Tetragonal La4MgAgPb2 from first principles

This crystal was derived from La2AgSi (Fm-3m) by replacing Si by Pb, then making a 2 + 2 superlattice of Ag and Mg (001) planes.

We optimised the atoms and lattice with plane-wave r2SCAN in our DFT code, keeping the symmetry. For comparison we relaxed it with the hybrid HSE06 (our DFT code), PBEsol (our DFT code) and the machine-learned potential PET-MAD-S 1.6.

Computing times, on virtual CPUs of a shared AMD EPYC server
Method | k-points | One run
r2SCAN (our DFT code) | 5×5×2 | 1.7 min on 1 CPU
PBEsol (our DFT code) | 5×5×2 | 48 s on 1 CPU
HSE06 (our DFT code) | 5×5×2 | 2 min on 8 CPUs
PET-MAD-S 1.6 | n/a | under 1 s on 1 CPU
One run is the wall time to compute the 16-atom cell from scratch, at fixed geometry with those k-points, plus any analysis of its bands, orbitals and charges, which differs between methods.

HSE06 tends to make a metal's bands too wide and its moments too large, so a GGA is often nearer to measurement. The density of states is a broadened average over interpolated bands, and can be 20% or more from the value at the Fermi level itself. The k-mesh alone can make changes of about 3% in the density of states, so its trend here is hardly resolved.

The crystal is tetragonal (P4/nmm). Its primitive cell in extended XYZ format, in Å:
16
Lattice="5.5951 0 0 0 5.5951 0 0 0 15.7592" pbc="T T T"
Pb 2.798 2.798 15.711
Pb 2.798 2.798 7.907
Pb 0 0 3.988
Pb 0 0 11.792
Mg 0 0 15.712
Mg 2.798 2.798 3.987
Ag 0 0 7.954
Ag 2.798 2.798 11.745
La 2.798 0 1.97
La 2.798 0 9.849
La 0 2.798 5.989
La 0 2.798 13.71
La 0 2.798 1.97
La 0 2.798 9.849
La 2.798 0 5.989
La 2.798 0 13.71

Property | Method and value
Formation energy (eV/atom) | r2SCAN gives −0.498, HSE06 gives −0.518, PBEsol gives −0.411, PET-MAD-S 1.6 gives −0.498
Volume per atom (Å³) | r2SCAN gives 30.83, HSE06 gives 30.76, PBEsol gives 29.41, PET-MAD-S 1.6 gives 31.01
Density of states within 0.4 eV of E_F (states/eV per atom) | r2SCAN gives 0.82, HSE06 gives 0.65, PBEsol gives 0.87

It has no band gap in r2SCAN, and the states at the Fermi level are mainly La d. It has none in HSE06 either. OFR2 in the program VASP has no result, as it failed a test of convergence.

At 0 K, PBEsol finds a vibration that is very soft or unstable.